Relaxed structures: ZnO

Biaxial strain was applied to ZnO in the (110) plane. Positive strain is tensile. The atoms and the rest of the lattice relaxed, so that the only stress is the imposed one.

ZnO (I4cm), relaxed in r2SCAN (VASP):
{"group": "I4cm", "cell": {"a": 6.402, "c": 5.203}, "sites": [["O", "8c", 0.1503, 0.3497, 0.6211], ["Zn", "8c", 0.1505, 0.3495, 0.0009]]}

ZnO (I4cm), -1.5% biaxial strain in the (110) plane, relaxed in r2SCAN (VASP):
{"group": "Fmm2", "cell": {"a": 8.918, "b": 9.167, "c": 5.125}, "sites": [["O", "8c", 0, 0.1509, 0.119], ["O", "8d", 0.1493, 0, 0.619], ["Zn", "8c", 0, 0.1513, 0.5038], ["Zn", "8d", 0.1498, 0, 0.0021]]}

ZnO (I4cm), -1.5% biaxial strain in the (110) plane, relaxed in PBEsol (Quantum ESPRESSO):
{"group": "Fmm2", "cell": {"a": 8.887, "b": 9.138, "c": 5.119}, "sites": [["O", "8c", 0, 0.1509, 0.1193], ["O", "8d", 0.1491, 0, 0.6193], ["Zn", "8c", 0, 0.1515, 0.5035], ["Zn", "8d", 0.1499, 0, 0.002]]}

ZnO (I4cm), -3% biaxial strain in the (110) plane, relaxed in r2SCAN (VASP):
{"group": "Fmm2", "cell": {"a": 8.782, "b": 9.291, "c": 5.047}, "sites": [["O", "8c", 0, 0.1517, 0.1166], ["O", "8d", 0.1481, 0, 0.6168], ["Zn", "8c", 0, 0.1522, 0.5067], ["Zn", "8d", 0.1491, 0, 0.0038]]}

ZnO (I4cm), -3% biaxial strain in the (110) plane, relaxed in PBEsol (Quantum ESPRESSO):
{"group": "Fmm2", "cell": {"a": 8.752, "b": 9.262, "c": 5.041}, "sites": [["O", "8c", 0, 0.1517, 0.1171], ["O", "8d", 0.148, 0, 0.6169], ["Zn", "8c", 0, 0.1523, 0.5065], ["Zn", "8d", 0.149, 0, 0.0035]]}

ZnO (I4cm), -4.5% biaxial strain in the (110) plane, relaxed in r2SCAN (VASP):
{"group": "Fmm2", "cell": {"a": 8.647, "b": 9.421, "c": 4.969}, "sites": [["O", "8c", 0, 0.1527, 0.1142], ["O", "8d", 0.1471, 0, 0.6142], ["Zn", "8c", 0, 0.153, 0.5101], ["Zn", "8d", 0.1479, 0, 0.0056]]}

ZnO (I4cm), -4.5% biaxial strain in the (110) plane, relaxed in PBEsol (Quantum ESPRESSO):
{"group": "Fmm2", "cell": {"a": 8.616, "b": 9.395, "c": 4.963}, "sites": [["O", "8c", 0, 0.1528, 0.1146], ["O", "8d", 0.1469, 0, 0.6144], ["Zn", "8c", 0, 0.1531, 0.5097], ["Zn", "8d", 0.1479, 0, 0.0053]]}

ZnO (I4cm), -4.5% biaxial strain in the (110) plane, other dimensions held, relaxed in r2SCAN (VASP):
{"group": "Fmm2", "cell": {"a": 8.647, "b": 9.054, "c": 4.969}, "sites": [["O", "8c", 0, 0.1512, 0.1171], ["O", "8d", 0.1481, 0, 0.6167], ["Zn", "8c", 0, 0.1525, 0.5066], ["Zn", "8d", 0.1496, 0, 0.0036]]}

ZnO (I4cm), -4.5% biaxial strain in the (110) plane, other dimensions held, relaxed in PBEsol (Quantum ESPRESSO):
{"group": "Fmm2", "cell": {"a": 8.616, "b": 9.022, "c": 4.963}, "sites": [["O", "8c", 0, 0.1512, 0.1175], ["O", "8d", 0.1481, 0, 0.6168], ["Zn", "8c", 0, 0.1527, 0.5064], ["Zn", "8d", 0.1496, 0, 0.0033]]}
